Relaxed structures: InGaAlAs3

A uniaxial stress strained InGaAlAs3 along [11-20]. Positive strain is tensile. Indices refer to the conventional cell of the ordered crystal (P3m1). The atoms and the rest of the lattice relaxed, so that the only stress is the imposed one.

InGaAlAs3 (P3m1), -0.75% uniaxial strain along [11-20], relaxed in PBE (VASP):
{"group": "Cm", "cell": {"a": 7.228, "b": 4.131, "c": 10.237, "beta": 90.17}, "sites": [["Al", "2a", 0.4997, 0.5, 0.7436], ["As", "2a", 0.0005, 0, 0.9847], ["As", "2a", 0.167, 0.5, 0.6678], ["As", "2a", 0.3337, 0, 0.3453], ["Ga", "2a", 0.1665, 0.5, 0.4237], ["In", "2a", 0.3327, 0, 0.0849]]}

InGaAlAs3 (P3m1), +0.75% uniaxial strain along [11-20], relaxed in PBE (VASP):
{"group": "Cm", "cell": {"a": 7.19, "b": 4.193, "c": 10.215, "beta": 90.18}, "sites": [["Al", "2a", 0.4996, 0.5, 0.7434], ["As", "2a", 0.0007, 0, 0.9851], ["As", "2a", 0.1669, 0.5, 0.3455], ["As", "2a", 0.3336, 0, 0.6681], ["Ga", "2a", 0.333, 0, 0.4234], ["In", "2a", 0.1662, 0.5, 0.0845]]}

InGaAlAs3 (P3m1), +1.5% uniaxial strain along [11-20], relaxed in PBE (VASP):
{"group": "Cm", "cell": {"a": 7.172, "b": 4.225, "c": 10.207, "beta": 90.36}, "sites": [["Al", "2a", 0.4993, 0.5, 0.7432], ["As", "2a", 0.0011, 0, 0.9853], ["As", "2a", 0.1672, 0.5, 0.3456], ["As", "2a", 0.334, 0, 0.6683], ["Ga", "2a", 0.3328, 0, 0.4232], ["In", "2a", 0.1656, 0.5, 0.0844]]}

InGaAlAs3 (P3m1), +1.5% uniaxial strain along [11-20], other dimensions held, relaxed in PBE (VASP):
{"group": "Cm", "cell": {"a": 7.209, "b": 4.225, "c": 10.222, "beta": 90.0}, "sites": [["Al", "2a", 0.4992, 0.5, 0.2567], ["As", "2a", 0.0011, 0, 0.0146], ["As", "2a", 0.1674, 0.5, 0.6544], ["As", "2a", 0.3338, 0, 0.3317], ["Ga", "2a", 0.333, 0, 0.5768], ["In", "2a", 0.1655, 0.5, 0.9158]]}
